Relaxed structures: GeTiO3

In a sheet of GeTiO3, one Ge atom in 6 was replaced by Li or Al. All runs used one cell of 30 atoms, in which the atoms and the in-plane lattice relaxed.

A sheet of GeTiO3, relaxed in PBEsol (VASP):
30
Lattice="7.4734 -4.3148 0 0 8.6296 0 0 0 17.1017" pbc="T T F"
Ge 4.982 -2.877 6.52
Ge 2.491 1.438 6.52
Ge 0 5.753 6.52
O 6.684 -2.872 7.488
O 4.128 -1.405 7.488
O 1.644 -0.038 7.488
O 6.626 -0.038 7.488
O 4.193 1.443 7.488
O 1.636 2.91 7.488
O 6.619 2.91 7.488
O 4.135 4.277 7.488
O 1.702 5.757 7.488
Ti 0 0 8.465
Ti 4.982 0 8.465
Ti 2.491 4.315 8.465
Ti 2.491 -1.438 8.637
Ti 0 2.877 8.637
Ti 4.982 2.877 8.637
O 5.829 -1.401 9.614
O 3.346 -0.033 9.614
O 0.789 1.434 9.614
O 5.772 1.434 9.614
O 3.338 2.914 9.614
O 0.855 4.281 9.614
O 5.837 4.281 9.614
O 3.281 5.749 9.614
O 0.847 7.229 9.614
Ge 4.982 -2.877 10.582
Ge 2.491 1.438 10.582
Ge 0 5.753 10.582

Li substituting for Ge in a sheet of GeTiO3, 1 in 6, spin-polarized, relaxed in PBEsol (VASP):
30
Lattice="7.5261 -4.3452 0 0 8.6904 0 0 0 17.1017" pbc="T T F"
Ge 5.017 -2.897 6.527
Ge 2.509 1.448 6.555
Ge 0 5.794 6.828
O 6.671 -0.032 7.437
O 6.671 2.929 7.437
O 1.71 5.794 7.437
O 6.733 -2.896 7.486
O 4.159 -1.411 7.486
O 1.669 -0.007 7.543
O 4.189 1.449 7.543
O 1.668 2.903 7.543
O 4.16 4.307 7.486
Ti 2.535 -1.415 8.603
Ti 0.013 0.046 8.584
Ti 4.971 -0.012 8.584
Ti 0.016 2.857 8.603
Ti 4.975 2.903 8.603
Ti 2.542 4.311 8.584
O 5.878 -1.406 9.604
O 3.437 -0.158 9.633
O 0.654 1.447 9.633
O 5.842 1.447 9.577
O 3.435 3.055 9.633
O 0.843 4.336 9.577
O 5.878 4.303 9.604
O 3.296 5.793 9.604
O 0.841 7.253 9.577
Li 2.509 1.448 10.098
Ge 5.017 -2.897 10.55
Ge 0 5.794 10.566

Al substituting for Ge in a sheet of GeTiO3, 1 in 6, spin-polarized, relaxed in PBEsol (VASP):
30
Lattice="7.4972 -4.3285 0 0 8.657 0 0 0 17.1017" pbc="T T F"
Ge 2.499 1.443 6.396
Ge 4.998 -2.886 6.554
Ge 0 5.771 6.551
O 6.694 -2.886 7.526
O 4.15 -1.417 7.526
O 6.643 -0.037 7.506
O 6.643 2.922 7.506
O 4.15 4.303 7.526
O 1.708 5.771 7.506
O 1.739 0.126 7.637
O 4.02 1.443 7.637
O 1.739 2.76 7.637
Ti 7.448 -1.441 8.622
Ti 5.024 -0.042 8.621
Ti 5.025 2.927 8.622
Ti 7.448 4.327 8.621
Ti 2.522 4.372 8.621
Ti 2.522 7.17 8.622
Al 2.499 1.443 9.074
O 5.805 1.443 9.619
O 0.846 4.306 9.619
O 0.846 7.237 9.619
O 5.841 -1.425 9.696
O 3.359 -0.046 9.655
O 0.78 1.443 9.655
O 3.359 2.932 9.655
O 5.841 4.311 9.696
O 3.312 5.771 9.696
Ge 0 5.771 10.599
Ge 4.998 -2.886 10.705
